Relaxed structures: Bi3SbTe6

A uniaxial stress strained Bi3SbTe6 along [100]. Positive strain is tensile. Indices refer to the conventional cell of the ordered crystal (Pm). On the hexagonal axes of the simpler crystal in which Sb and Bi aren't told apart, [100] is of the type <10-10>. The atoms and the rest of the lattice relaxed, so that the only stress is the imposed one.

Bi3SbTe6 (Pm), -2.4% uniaxial strain along [100], relaxed in r2SCAN+D3(BJ) (VASP):
{"group": "Pm", "cell": {"a": 7.384, "b": 4.392, "c": 10.787, "beta": 102.15}, "sites": [["Bi", "1a", 0.3989, 0, 0.1982], ["Bi", "1a", 0.6044, 0, 0.8092], ["Bi", "1b", 0.8957, 0.5, 0.1883], ["Sb", "1b", 0.0989, 0.5, 0.8031], ["Te", "1a", 0.0027, 0, 0.9951], ["Te", "1a", 0.2096, 0, 0.6454], ["Te", "1a", 0.787, 0, 0.3566], ["Te", "1b", 0.2834, 0.5, 0.3612], ["Te", "1b", 0.4962, 0.5, 0.9993], ["Te", "1b", 0.7231, 0.5, 0.6436]]}

Bi3SbTe6 (Pm), -2.4% uniaxial strain along [100], relaxed in rev-vdW-DF2 (VASP):
{"group": "Pm", "cell": {"a": 7.436, "b": 4.424, "c": 10.615, "beta": 102.47}, "sites": [["Bi", "1a", 0.3994, 0, 0.2015], ["Bi", "1a", 0.6032, 0, 0.8047], ["Bi", "1b", 0.8969, 0.5, 0.1924], ["Sb", "1b", 0.0988, 0.5, 0.8], ["Te", "1a", 0.003, 0, 0.9953], ["Te", "1a", 0.2075, 0, 0.6368], ["Te", "1a", 0.7896, 0, 0.3652], ["Te", "1b", 0.2862, 0.5, 0.3702], ["Te", "1b", 0.4958, 0.5, 0.9993], ["Te", "1b", 0.7196, 0.5, 0.6347]]}

Bi3SbTe6 (Pm), -1.2% uniaxial strain along [100], relaxed in r2SCAN+D3(BJ) (VASP):
{"group": "Pm", "cell": {"a": 7.474, "b": 4.377, "c": 10.769, "beta": 102.87}, "sites": [["Bi", "1a", 0.3992, 0, 0.1979], ["Bi", "1a", 0.6044, 0, 0.8086], ["Bi", "1b", 0.8957, 0.5, 0.1888], ["Sb", "1b", 0.0987, 0.5, 0.8033], ["Te", "1a", 0.0023, 0, 0.9955], ["Te", "1a", 0.2086, 0, 0.6456], ["Te", "1a", 0.7873, 0, 0.3571], ["Te", "1b", 0.2843, 0.5, 0.3611], ["Te", "1b", 0.4966, 0.5, 0.9989], ["Te", "1b", 0.7229, 0.5, 0.6433]]}

Bi3SbTe6 (Pm), -1.2% uniaxial strain along [100], relaxed in rev-vdW-DF2 (VASP):
{"group": "Pm", "cell": {"a": 7.527, "b": 4.408, "c": 10.595, "beta": 103.17}, "sites": [["Bi", "1a", 0.3996, 0, 0.2012], ["Bi", "1a", 0.6032, 0, 0.8042], ["Bi", "1b", 0.897, 0.5, 0.1929], ["Sb", "1b", 0.0987, 0.5, 0.8003], ["Te", "1a", 0.0026, 0, 0.9956], ["Te", "1a", 0.2069, 0, 0.6369], ["Te", "1a", 0.7897, 0, 0.3655], ["Te", "1b", 0.2868, 0.5, 0.37], ["Te", "1b", 0.4961, 0.5, 0.999], ["Te", "1b", 0.7195, 0.5, 0.6344]]}

Bi3SbTe6 (Pm), +1.2% uniaxial strain along [100], relaxed in r2SCAN+D3(BJ) (VASP):
{"group": "Pm", "cell": {"a": 7.656, "b": 4.351, "c": 10.717, "beta": 104.17}, "sites": [["Bi", "1a", 0.3995, 0, 0.1982], ["Bi", "1a", 0.6046, 0, 0.8081], ["Bi", "1b", 0.8955, 0.5, 0.1893], ["Sb", "1b", 0.0984, 0.5, 0.8031], ["Te", "1a", 0.0015, 0, 0.9958], ["Te", "1a", 0.2074, 0, 0.6454], ["Te", "1a", 0.7872, 0, 0.3574], ["Te", "1b", 0.2854, 0.5, 0.3613], ["Te", "1b", 0.4974, 0.5, 0.9987], ["Te", "1b", 0.7231, 0.5, 0.6429]]}

Bi3SbTe6 (Pm), +1.2% uniaxial strain along [100], relaxed in rev-vdW-DF2 (VASP):
{"group": "Pm", "cell": {"a": 7.71, "b": 4.383, "c": 10.537, "beta": 104.47}, "sites": [["Bi", "1a", 0.4, 0, 0.2014], ["Bi", "1a", 0.6027, 0, 0.8034], ["Bi", "1b", 0.8973, 0.5, 0.1937], ["Sb", "1b", 0.0983, 0.5, 0.8], ["Te", "1a", 0.002, 0, 0.9959], ["Te", "1a", 0.2057, 0, 0.6363], ["Te", "1a", 0.7898, 0, 0.3663], ["Te", "1b", 0.288, 0.5, 0.3705], ["Te", "1b", 0.4969, 0.5, 0.9988], ["Te", "1b", 0.7193, 0.5, 0.6338]]}

Bi3SbTe6 (Pm), +2.4% uniaxial strain along [100], relaxed in r2SCAN+D3(BJ) (VASP):
{"group": "Pm", "cell": {"a": 7.747, "b": 4.341, "c": 10.686, "beta": 104.76}, "sites": [["Bi", "1a", 0.3997, 0, 0.1984], ["Bi", "1a", 0.6049, 0, 0.8078], ["Bi", "1b", 0.8952, 0.5, 0.1895], ["Sb", "1b", 0.0982, 0.5, 0.8027], ["Te", "1a", 0.001, 0, 0.996], ["Te", "1a", 0.2069, 0, 0.6452], ["Te", "1a", 0.787, 0, 0.3577], ["Te", "1b", 0.2858, 0.5, 0.3614], ["Te", "1b", 0.4981, 0.5, 0.9985], ["Te", "1b", 0.7233, 0.5, 0.6426]]}

Bi3SbTe6 (Pm), +2.4% uniaxial strain along [100], relaxed in rev-vdW-DF2 (VASP):
{"group": "Pm", "cell": {"a": 7.801, "b": 4.372, "c": 10.51, "beta": 105.11}, "sites": [["Bi", "1a", 0.4002, 0, 0.2015], ["Bi", "1a", 0.6026, 0, 0.803], ["Bi", "1b", 0.8973, 0.5, 0.1941], ["Sb", "1b", 0.0982, 0.5, 0.7999], ["Te", "1a", 0.0016, 0, 0.996], ["Te", "1a", 0.2052, 0, 0.6362], ["Te", "1a", 0.7897, 0, 0.3665], ["Te", "1b", 0.2885, 0.5, 0.3705], ["Te", "1b", 0.4973, 0.5, 0.9986], ["Te", "1b", 0.7194, 0.5, 0.6336]]}

Bi3SbTe6 (Pm), +2.4% uniaxial strain along [100], other dimensions held, relaxed in r2SCAN+D3(BJ) (VASP):
{"group": "Pm", "cell": {"a": 7.746, "b": 4.363, "c": 10.757, "beta": 103.84}, "sites": [["Bi", "1a", 0.3972, 0, 0.197], ["Bi", "1a", 0.608, 0, 0.8098], ["Bi", "1b", 0.8923, 0.5, 0.1878], ["Sb", "1b", 0.1008, 0.5, 0.804], ["Te", "1a", 0.0006, 0, 0.996], ["Te", "1a", 0.2121, 0, 0.6484], ["Te", "1a", 0.7813, 0, 0.3544], ["Te", "1b", 0.28, 0.5, 0.3577], ["Te", "1b", 0.4984, 0.5, 0.9986], ["Te", "1b", 0.7293, 0.5, 0.6463]]}

Bi3SbTe6 (Pm), +2.4% uniaxial strain along [100], other dimensions held, relaxed in rev-vdW-DF2 (VASP):
{"group": "Pm", "cell": {"a": 7.801, "b": 4.395, "c": 10.582, "beta": 104.15}, "sites": [["Bi", "1a", 0.3979, 0, 0.2001], ["Bi", "1a", 0.6054, 0, 0.8047], ["Bi", "1b", 0.8948, 0.5, 0.1926], ["Sb", "1b", 0.1007, 0.5, 0.8012], ["Te", "1a", 0.0015, 0, 0.9961], ["Te", "1a", 0.2101, 0, 0.6393], ["Te", "1a", 0.7846, 0, 0.3634], ["Te", "1b", 0.2829, 0.5, 0.3669], ["Te", "1b", 0.4973, 0.5, 0.9986], ["Te", "1b", 0.7248, 0.5, 0.6371]]}
